Relaxed structures: ScGaN2

One point defect at a time was put into ScGaN2: Ga vacancy; N-on-Ga antisite. The perfect cell has 32 atoms. Its lattice was held, and the atoms relaxed.

A neutral Ga vacancy in ScGaN2 (Pmmn), 32-atom cell, spin-polarized, relaxed in PBE (VASP):
{"group": "Fmm2", "cell": {"a": 8.98, "b": 12.456, "c": 12.231}, "sites": [["Ga", "4a", 0, 0, 0.6868], ["Ga", "8c", 0, 0.245, 0.1877], ["Ga", "16e", 0.2471, 0.1231, 0.0634], ["N", "8b", 0.25, 0.25, 0.1795], ["N", "8b", 0.25, 0.25, 0.4384], ["N", "8c", 0, 0.1255, 0.8139], ["N", "8c", 0, 0.1261, 0.5686], ["N", "8c", 0, 0.1304, 0.067], ["N", "8c", 0, 0.1306, 0.317], ["N", "8d", 0.2299, 0, 0.679], ["N", "8d", 0.2496, 0, 0.9384], ["Sc", "4a", 0, 0, 0.4377], ["Sc", "4a", 0, 0, 0.9504], ["Sc", "8c", 0, 0.2498, 0.4414], ["Sc", "16e", 0.2479, 0.1233, 0.3055]]}

A neutral N-on-Ga antisite in ScGaN2 (Pmmn), 32-atom cell, relaxed in PBE (VASP):
{"group": "Fmm2", "cell": {"a": 8.98, "b": 12.456, "c": 12.231}, "sites": [["Ga", "4a", 0, 0, 0.691], ["Ga", "8c", 0, 0.2493, 0.1999], ["Ga", "16e", 0.2279, 0.1239, 0.5632], ["N", "4a", 0, 0, 0.1298], ["N", "8b", 0.25, 0.25, 0.1811], ["N", "8b", 0.25, 0.25, 0.4463], ["N", "8c", 0, 0.0948, 0.0755], ["N", "8c", 0, 0.127, 0.8132], ["N", "8c", 0, 0.1343, 0.5708], ["N", "8c", 0, 0.1363, 0.3234], ["N", "8d", 0.2217, 0, 0.6797], ["N", "8d", 0.2457, 0, 0.4379], ["Sc", "4a", 0, 0, 0.4325], ["Sc", "4a", 0, 0, 0.927], ["Sc", "8c", 0, 0.2435, 0.9452], ["Sc", "16e", 0.2416, 0.1238, 0.3052]]}
